Relaxed structures: LuAu

One point defect at a time was put into LuAu: Lu-on-Au antisite; Lu vacancy. The perfect cell has 32 atoms. Its lattice was held, and the atoms relaxed.

A neutral Lu-on-Au antisite in LuAu (Pm-3m), 32-atom cell, relaxed in PBE (VASP):
{"group": "Fm-3m", "cell": {"a": 14.145}, "sites": [["Au", "4b", 0, 0, 0.5], ["Au", "8c", 0.25, 0.25, 0.25], ["Au", "24d", 0, 0.25, 0.25], ["Au", "24e", 0, 0, 0.2329], ["Lu", "4a", 0, 0, 0], ["Lu", "32f", 0.1226, 0.1226, 0.3774], ["Lu", "32f", 0.1307, 0.1307, 0.1307]]}

A neutral Lu vacancy in LuAu (Pm-3m), 32-atom cell, relaxed in PBE (VASP):
{"group": "Fm-3m", "cell": {"a": 14.145}, "sites": [["Au", "32f", 0.1221, 0.1221, 0.1221], ["Au", "32f", 0.1312, 0.1312, 0.3688], ["Lu", "4a", 0, 0, 0], ["Lu", "8c", 0.25, 0.25, 0.25], ["Lu", "24d", 0, 0.25, 0.25], ["Lu", "24e", 0, 0, 0.2611]]}
